Relaxed structures: Na3SI

The crystal structure of Na3SI was changed from Pm-3m to R32 or R3. The composition was held, and the atoms and the lattice relaxed within each structure's symmetry.

Na3SI (Pm-3m), started as Pm-3m, unstable to distortion according to a learned potential, relaxed in PBE (Quantum ESPRESSO):
{"group": "Pm-3m", "cell": {"a": 5.332}, "sites": [["I", "1b", 0.5, 0.5, 0.5], ["Na", "3d", 0, 0, 0.5], ["S", "1a", 0, 0, 0]]}

Na3SI (R3m), unstable to distortion according to a learned potential, relaxed in PBE (Quantum ESPRESSO):
{"group": "R3m", "cell": {"a": 7.54, "c": 9.236}, "sites": [["I", "3a", 0, 0, 0.9909], ["Na", "9b", 0.1671, 0.3342, 0.3269], ["S", "3a", 0, 0, 0.4925]]}
